Crystal record: Nb4CoPtAl6 (P-3m1)

This crystal was derived from Nb2CoAl3 (P63/mmc) by replacing 50% of the Co by Pt in an ordered pattern.

VASP relaxed the cell in r2SCAN, with PBE PAW potentials (Al, Co, Nb_sv, Pt), a 450 eV cutoff, Gaussian smearing of 0.1 eV. A copy was also relaxed with PBEsol (VASP) and the machine-learned potential MACE-MPA-0.

Computing times, on virtual CPUs of a shared Intel Xeon server
Method | k-points | One run
r2SCAN (VASP) | 8×8×5 | not given
r2SCAN (GPAW) | 8×8×5 | 3.8 min on 8 CPUs
PBEsol (VASP) | 8×8×5 | not given
MS-PBEl (VASP) | 8×8×5 | not given
MACE-MPA-0 | n/a | under 1 s on 1 CPU
One run is the wall time to compute the 12-atom cell from scratch, at fixed geometry with those k-points, plus any analysis of its bands, orbitals and charges, which differs between methods.

The properties listed below are for a state with no moment on Co. The density of states is a broadened average over interpolated bands, and can be 20% or more from the value at the Fermi level itself.

The crystal is trigonal (P-3m1). Its primitive cell in POSCAR format:
Nb4CoPtAl6
1.0
5.1552 0 0
-2.5776 4.4645 0
0 0 7.8763
Al Pt Co Nb
6 1 1 4
Direct
0.8314 0.6628 0.2591
0.1686 0.3372 0.7409
0.1686 0.8314 0.7409
0.8314 0.1686 0.2591
0.3372 0.1686 0.2591
0.6628 0.8314 0.7409
0 0 0
0 0 0.5
0.3333 0.6667 0.0704
0.6667 0.3333 0.9296
0.6667 0.3333 0.5722
0.3333 0.6667 0.4278

Property | r2SCAN | PBEsol | MACE-MPA-0
Formation energy (eV/atom) | −0.633 | −0.577 | −0.570
Volume per atom (Å³) | 15.11 | 14.94 | 15.52
Bulk modulus (GPa) | n/a | n/a | 165
Density of states within 0.4 eV of E_F (states/eV per atom) | 0.54 | 0.56 | n/a

It has no band gap in r2SCAN, and the states at the Fermi level are mainly Nb d and Co d. The hybrid HSE06 in the program VASP has no result, as it failed a test of convergence.

At 0 K, MACE-MPA-0 finds no imaginary vibration in a supercell of 48 atoms.